Ba3Sr3SSe3Te2 (Cm)

Ba3Sr3SSe3Te2 was derived from Ba6SSe3Te2 (C2/m) by replacing 50% of the Ba by Sr in an ordered pattern.

Method
We optimised the atoms and lattice with plane-wave r2SCAN in our DFT code, keeping the symmetry. We then ran G0W0@HSE06 (VASP) on the result.

Computing times, on virtual CPUs of a shared AMD EPYC server
Method | k-points | One run
r2SCAN (our DFT code) | 6×3×6 | 2.7 min on 2 CPUs
r2SCAN+SOC (our DFT code) | 6×3×6 | 5 min on 6 CPUs
HSE06 (our DFT code) | 3×2×3 | 92 s on 2 CPUs
DSH (our DFT code) | 3×2×3 | 2.4 min on 2 CPUs
G0W0@HSE06 (VASP) | 2×1×2 | not given
evGW0@r2SCAN (VASP) | 3×1×3 | not given
One run is the wall time to compute the 12-atom cell from scratch, at fixed geometry with those k-points, plus any analysis of its bands, orbitals and charges, which differs between methods. One run of DSH (our DFT code) leaves out the run for its permittivity.

The G0W0@HSE06 gap is rough, as its basis and k-mesh aren't fully converged. Spin-orbit coupling is left out of the properties listed below, though the crystal holds Te. The formation energy's elemental references include the S8 molecule.

Structure
data_Ba3Sr3SSe3Te2
_symmetry_space_group_name_H-M 'Cm'
_symmetry_Int_Tables_number 8
_cell_length_a 20.274
_cell_length_b 4.636
_cell_length_c 9.298
_cell_angle_alpha 90
_cell_angle_beta 103.31
_cell_angle_gamma 90
loop_
_atom_site_label
_atom_site_fract_x
_atom_site_fract_y
_atom_site_fract_z
S1 0.996 0 0.4982
Se1 0.9996 0 0.0004
Se2 0.6702 0 0.3275
Se3 0.3325 0 0.6643
Te1 0.6704 0 0.8437
Te2 0.3302 0 0.1662
Sr1 0.8385 0 0.9093
Sr2 0.1624 0 0.0928
Sr3 0.8361 0 0.4267
Ba1 0.1651 0 0.5716
Ba2 0.502 0 0.2578
Ba3 0.4969 0 0.7416

Stability
At 0 K, r2SCAN finds no imaginary vibration at the zone centre. Its r2SCAN energy of mixing from Ba6SSe3Te2 and Sr6SSe3Te2 in the C2/m structure is +6 meV/atom.

Properties
Property | r2SCAN | G0W0@HSE06
Band gap (eV) | 2.14 | 3.01
Formation energy (eV/atom) | −2.263 | n/a
Volume per atom (Å³) | 35.43 | n/a
Mean static permittivity | 12.1 | n/a

In r2SCAN the gap is indirect; the valence edge is mainly Te p and Se p; the conduction edge is mainly Ba d and Sr d. The self-consistent evGW0@r2SCAN in the program VASP gives a band gap of 3.10 eV. The machine-learned potential PET-OMAD-S+D3(BJ) disagrees on the volume per atom, giving 32.54 Å³.